Relaxed structures: Si5C2Ge3

Biaxial strain was applied to Si5C2Ge3 in the (001) plane. Positive strain is tensile. Indices refer to the conventional cell of the ordered crystal (I-4m2). The atoms and the rest of the lattice relaxed, so that the only stress is the imposed one.

Si5C2Ge3 (I-4m2), relaxed in PBEsol (VASP):
{"group": "I-4m2", "cell": {"a": 3.529, "c": 25.868}, "sites": [["C", "4f", 0, 0.5, 0.654], ["Ge", "2c", 0, 0.5, 0.25], ["Ge", "4f", 0, 0.5, 0.0575], ["Si", "2a", 0, 0, 0], ["Si", "4e", 0, 0, 0.1921], ["Si", "4e", 0, 0, 0.3834]]}

Si5C2Ge3 (I-4m2), +1% biaxial strain in the (001) plane, relaxed in PBE (Quantum ESPRESSO):
{"group": "I-4m2", "cell": {"a": 3.606, "c": 25.792}, "sites": [["C", "4f", 0, 0.5, 0.6539], ["Ge", "2c", 0, 0.5, 0.25], ["Ge", "4f", 0, 0.5, 0.0574], ["Si", "2a", 0, 0, 0], ["Si", "4e", 0, 0, 0.1923], ["Si", "4e", 0, 0, 0.3842]]}

Si5C2Ge3 (I-4m2), +1% biaxial strain in the (001) plane, relaxed in PBEsol (VASP):
{"group": "I-4m2", "cell": {"a": 3.561, "c": 25.646}, "sites": [["C", "4f", 0, 0.5, 0.154], ["Ge", "2d", 0, 0.5, 0.75], ["Ge", "4f", 0, 0.5, 0.5575], ["Si", "2b", 0, 0, 0.5], ["Si", "4e", 0, 0, 0.1162], ["Si", "4e", 0, 0, 0.3078]]}

Si5C2Ge3 (I-4m2), +2% biaxial strain in the (001) plane, relaxed in PBE (Quantum ESPRESSO):
{"group": "I-4m2", "cell": {"a": 3.642, "c": 25.613}, "sites": [["C", "4f", 0, 0.5, 0.1538], ["Ge", "2d", 0, 0.5, 0.75], ["Ge", "4f", 0, 0.5, 0.5574], ["Si", "2b", 0, 0, 0.5], ["Si", "4e", 0, 0, 0.1156], ["Si", "4e", 0, 0, 0.3076]]}

Si5C2Ge3 (I-4m2), +2% biaxial strain in the (001) plane, relaxed in PBEsol (VASP):
{"group": "I-4m2", "cell": {"a": 3.597, "c": 25.442}, "sites": [["C", "4f", 0, 0.5, 0.154], ["Ge", "2d", 0, 0.5, 0.75], ["Ge", "4f", 0, 0.5, 0.5575], ["Si", "2b", 0, 0, 0.5], ["Si", "4e", 0, 0, 0.116], ["Si", "4e", 0, 0, 0.3078]]}

Si5C2Ge3 (I-4m2), +3% biaxial strain in the (001) plane, relaxed in PBE (Quantum ESPRESSO):
{"group": "I-4m2", "cell": {"a": 3.678, "c": 25.437}, "sites": [["C", "4f", 0, 0.5, 0.6538], ["Ge", "2c", 0, 0.5, 0.25], ["Ge", "4f", 0, 0.5, 0.0574], ["Si", "2a", 0, 0, 0], ["Si", "4e", 0, 0, 0.1924], ["Si", "4e", 0, 0, 0.3845]]}

Si5C2Ge3 (I-4m2), +3% biaxial strain in the (001) plane, relaxed in PBEsol (VASP):
{"group": "I-4m2", "cell": {"a": 3.632, "c": 25.243}, "sites": [["C", "4f", 0, 0.5, 0.1539], ["Ge", "2d", 0, 0.5, 0.75], ["Ge", "4f", 0, 0.5, 0.5575], ["Si", "2b", 0, 0, 0.5], ["Si", "4e", 0, 0, 0.1159], ["Si", "4e", 0, 0, 0.3077]]}

Si5C2Ge3 (I-4m2), +3% biaxial strain in the (001) plane, other dimensions held, relaxed in PBE (Quantum ESPRESSO):
{"group": "I-4m2", "cell": {"a": 3.678, "c": 25.978}, "sites": [["C", "4f", 0, 0.5, 0.6538], ["Ge", "2c", 0, 0.5, 0.25], ["Ge", "4f", 0, 0.5, 0.0572], ["Si", "2a", 0, 0, 0], ["Si", "4e", 0, 0, 0.1926], ["Si", "4e", 0, 0, 0.3848]]}

Si5C2Ge3 (I-4m2), +3% biaxial strain in the (001) plane, other dimensions held, relaxed in PBEsol (VASP):
{"group": "I-4m2", "cell": {"a": 3.632, "c": 25.898}, "sites": [["C", "4f", 0, 0.5, 0.6539], ["Ge", "2c", 0, 0.5, 0.25], ["Ge", "4f", 0, 0.5, 0.0573], ["Si", "2a", 0, 0, 0], ["Si", "4e", 0, 0, 0.1925], ["Si", "4e", 0, 0, 0.3844]]}
